Tetragonal Mn5CdSe from first principles

The starting structure is that of Pd5ZnSe (P4/mmm), with Pd replaced by Mn and Zn replaced by Cd.

Method
We optimised the atoms and lattice with plane-wave PBEsol in VASP, keeping the symmetry. For comparison we relaxed it with the machine-learned potential PET-OMat-S.

Computing times, on virtual CPUs of a shared server
Method | k-points | One run
PBEsol (VASP) | 9×9×3 | 3 min on 12 CPUs
PET-OMat-S | n/a | under 1 s on 1 CPU
One run is the wall time to compute the 14-atom cell from scratch, at fixed geometry with those k-points, plus any analysis of its bands, orbitals and charges, which differs between methods.

The density of states is a broadened average over interpolated bands, and can be 20% or more from the value at the Fermi level itself. The formation energy's elemental references include antiferromagnetic fcc Mn. Bulk Mn5CdSe was computed with one antiparallel order, which can lower its symmetry. At its relaxed geometry under PBEsol, the parallel order ends about 125 meV per magnetic atom higher, and no other order was tried. The k-mesh alone can make changes of about 3% in the density of states, so its trend here is hardly resolved.

Structure
data_Mn5CdSe
_symmetry_space_group_name_H-M 'P4/mmm'
_symmetry_Int_Tables_number 123
_cell_length_a 3.82
_cell_length_b 3.82
_cell_length_c 6.82
_cell_angle_alpha 90
_cell_angle_beta 90
_cell_angle_gamma 90
loop_
_atom_site_label
_atom_site_fract_x
_atom_site_fract_y
_atom_site_fract_z
Mn1 0 0.5 0.2793
Mn2 0 0 0
Se1 0 0 0.5
Cd1 0.5 0.5 0

Properties
Formation energy (eV/atom): PBEsol gives 0.279, PET-OMat-S gives 0.278
Volume per atom (Å³): PBEsol gives 14.22, PET-OMat-S gives 16.05
Bulk modulus (GPa): PET-OMat-S gives 42
Density of states within 0.4 eV of E_F (states/eV per atom): PBEsol gives 0.82

It has no band gap in PBEsol, and the states at the Fermi level are mainly Mn d.

Stability
At 0 K, PET-OMat-S finds no imaginary vibration in a supercell of 56 atoms. In PBEsol it is unstable against its elements.